Relaxed structures: Mo8Ru

Films of Mo8Ru with (110) faces were cut to different thicknesses. Each has the bulk's composition, and bare surfaces. The in-plane lattice was held at the bulk's, and all atoms relaxed.

The (110) surface of Mo8Ru (I4/mmm), 6.6 Å film, relaxed in r2SCAN:
9
Lattice="6.8382 0.0003 0 -0.7214 3.0568 0 0 0 17.4445" pbc="T T F"
Mo 0 0 6.563
Mo 4.339 1.024 6.611
Mo 1.778 2.033 6.611
Mo 2.143 0.506 8.722
Ru -0.361 1.528 8.722
Mo 3.974 2.551 8.722
Mo 4.339 1.024 10.834
Mo 1.778 2.033 10.834
Mo 0 0 10.881

The (110) surface of Mo8Ru (I4/mmm), 6.6 Å film, relaxed in PBEsol:
9
Lattice="6.7933 0 0 -0.7168 3.0373 0 0 0 17.4445" pbc="T T F"
Mo 0 0 6.585
Mo 4.302 1.015 6.615
Mo 1.774 2.022 6.615
Mo 2.13 0.503 8.722
Ru -0.358 1.519 8.722
Mo 3.946 2.535 8.722
Mo 4.302 1.015 10.83
Mo 1.774 2.022 10.83
Mo 0 0 10.859

The (110) surface of Mo8Ru (I4/mmm), 13.2 Å film, relaxed in r2SCAN:
18
Lattice="6.8382 0.0003 0 -0.7214 3.0568 0 0 0 24.056" pbc="T T F"
Mo 0 0 6.498
Mo 4.38 1.034 6.601
Mo 1.737 2.023 6.601
Mo 2.158 0.509 8.667
Ru -0.361 1.528 8.709
Mo 3.959 2.548 8.667
Mo 0 0 10.945
Mo 4.32 1.019 10.901
Mo 1.797 2.038 10.901
Mo -0.361 1.528 13.111
Mo 2.158 0.509 13.155
Mo 3.959 2.548 13.155
Ru 0 0 15.347
Mo 4.319 1.019 15.389
Mo 1.797 2.038 15.389
Mo 2.097 0.495 17.455
Mo 4.019 2.562 17.455
Mo -0.361 1.528 17.558

The (110) surface of Mo8Ru (I4/mmm), 13.2 Å film, relaxed in PBEsol:
18
Lattice="6.7933 0 0 -0.7168 3.0373 0 0 0 24.056" pbc="T T F"
Mo 0 0 6.603
Mo 4.316 1.019 6.593
Mo 1.761 2.019 6.593
Mo 2.148 0.507 8.663
Mo 3.929 2.53 8.663
Ru -0.358 1.519 8.797
Mo 4.289 1.012 10.901
Mo 1.787 2.025 10.901
Mo 0 0 10.963
Mo -0.358 1.519 13.093
Mo 2.146 0.506 13.155
Mo 3.931 2.531 13.155
Ru 0 0 15.259
Mo 4.287 1.012 15.393
Mo 1.789 2.026 15.393
Mo 2.119 0.5 17.463
Mo -0.358 1.519 17.453
Mo 3.957 2.537 17.463

The (110) surface of Mo8Ru (I4/mmm), 19.8 Å film, relaxed in r2SCAN:
27
Lattice="6.8382 0.0003 0 -0.7214 3.0568 0 0 0 30.6676" pbc="T T F"
Mo 0 0 6.471
Mo 4.381 1.034 6.592
Mo 1.736 2.023 6.592
Mo 2.153 0.508 8.65
Mo 3.963 2.549 8.65
Ru -0.361 1.528 8.682
Mo 0 0 10.924
Mo 4.32 1.019 10.884
Mo 1.797 2.038 10.884
Mo 2.142 0.506 13.128
Mo -0.361 1.528 13.102
Mo 3.975 2.552 13.128
Ru 0 0 15.334
Mo 4.293 1.013 15.334
Mo 1.824 2.044 15.334
Mo 2.142 0.506 17.539
Mo 3.975 2.552 17.539
Mo -0.361 1.528 17.565
Mo 0 0 19.744
Mo 4.32 1.019 19.784
Mo 1.797 2.038 19.784
Mo 2.153 0.508 22.018
Ru -0.361 1.528 21.985
Mo 3.963 2.549 22.018
Mo 4.381 1.034 24.075
Mo 1.736 2.023 24.075
Mo 0 0 24.196

The (110) surface of Mo8Ru (I4/mmm), 19.8 Å film, relaxed in PBEsol:
27
Lattice="6.7933 0 0 -0.7168 3.0373 0 0 0 30.6676" pbc="T T F"
Mo 0 0 6.543
Mo 4.34 1.024 6.64
Mo 1.736 2.013 6.64
Mo 2.141 0.505 8.694
Ru -0.358 1.519 8.737
Mo 3.935 2.532 8.694
Mo 4.292 1.013 10.913
Mo 1.785 2.024 10.913
Mo 0 0 10.953
Mo 2.128 0.502 13.144
Mo -0.358 1.519 13.118
Mo 3.948 2.535 13.144
Ru 0 0 15.334
Mo 4.268 1.007 15.334
Mo 1.808 2.03 15.334
Mo 2.128 0.502 17.524
Mo -0.358 1.519 17.55
Mo 3.948 2.535 17.524
Mo 0 0 19.715
Mo 4.292 1.013 19.755
Mo 1.785 2.024 19.755
Ru -0.358 1.519 21.931
Mo 2.141 0.505 21.974
Mo 3.935 2.532 21.974
Mo 4.34 1.024 24.028
Mo 1.736 2.013 24.028
Mo 0 0 24.125
